Relaxed structures: MnGeCl4

In MnGeCl4, every Cl atom was replaced by F, Br or I. Each began in the structure of MnGeCl4, and the atoms and the lattice relaxed within its symmetry.

MnGeCl4 (C2/m), spin-polarized, relaxed in rVV10 (our DFT code):
{"group": "C2/m", "cell": {"a": 11.702, "b": 3.802, "c": 6.701, "beta": 101.23}, "sites": [["Cl", "4i", 0.1215, 0.5, 0.8873], ["Cl", "4i", 0.1269, 0, 0.3561], ["Ge", "2d", 0, 0.5, 0.5], ["Mn", "2a", 0, 0, 0]]}

MnGeCl4 (C2/m), spin-polarized, relaxed in LDA (CP2K):
{"group": "C2/m", "cell": {"a": 11.29, "b": 3.669, "c": 6.517, "beta": 101.25}, "sites": [["Cl", "4i", 0.1221, 0.5, 0.8871], ["Cl", "4i", 0.128, 0, 0.3543], ["Ge", "2d", 0, 0.5, 0.5], ["Mn", "2a", 0, 0, 0]]}

MnGeF4 (R-3m), spin-polarized, unstable to distortion according to a learned potential, relaxed in rVV10 (our DFT code):
{"group": "R-3m", "cell": {"a": 3.83, "c": 18.293}, "sites": [["F", "6c", 0, 0, 0.1199], ["F", "6c", 0, 0, 0.3711], ["Ge", "3b", 0, 0, 0.5], ["Mn", "3a", 0, 0, 0]]}

MnGeBr4 (C2/m), spin-polarized, relaxed in rVV10 (our DFT code):
{"group": "C2/m", "cell": {"a": 12.64, "b": 3.955, "c": 6.955, "beta": 100.67}, "sites": [["Br", "4i", 0.1235, 0.5, 0.886], ["Br", "4i", 0.1285, 0, 0.3593], ["Ge", "2d", 0, 0.5, 0.5], ["Mn", "2a", 0, 0, 0]]}

MnGeI4 (C2/m), spin-polarized, relaxed in rVV10 (our DFT code):
{"group": "C2/m", "cell": {"a": 13.823, "b": 4.21, "c": 7.365, "beta": 100.21}, "sites": [["Ge", "2d", 0, 0.5, 0.5], ["I", "4i", 0.1241, 0.5, 0.8837], ["I", "4i", 0.1283, 0, 0.3631], ["Mn", "2a", 0, 0, 0]]}

MnGeI4 (C2/m), spin-polarized, relaxed in LDA (CP2K):
{"group": "C2/m", "cell": {"a": 13.531, "b": 4.088, "c": 7.158, "beta": 100.15}, "sites": [["Ge", "2d", 0, 0.5, 0.5], ["I", "4i", 0.1232, 0.5, 0.8832], ["I", "4i", 0.1271, 0, 0.3624], ["Mn", "2a", 0, 0, 0]]}

MnGeBr4 (C2/m), held on the lattice of MnGeCl4, spin-polarized, relaxed in r2SCAN+rVV10 (our DFT code):
{"group": "C2/m", "cell": {"a": 11.795, "b": 3.751, "c": 6.615, "beta": 100.94}, "sites": [["Br", "4i", 0.1311, 0.5, 0.8863], ["Br", "4i", 0.136, 0, 0.3642], ["Ge", "2d", 0, 0.5, 0.5], ["Mn", "2a", 0, 0, 0]]}

MnGeBr4 (C2/m), held on the lattice of MnGeCl4, spin-polarized, relaxed in rVV10 (our DFT code):
{"group": "C2/m", "cell": {"a": 11.702, "b": 3.802, "c": 6.701, "beta": 101.23}, "sites": [["Br", "4i", 0.1326, 0.5, 0.8887], ["Br", "4i", 0.1385, 0, 0.3629], ["Ge", "2d", 0, 0.5, 0.5], ["Mn", "2a", 0, 0, 0]]}
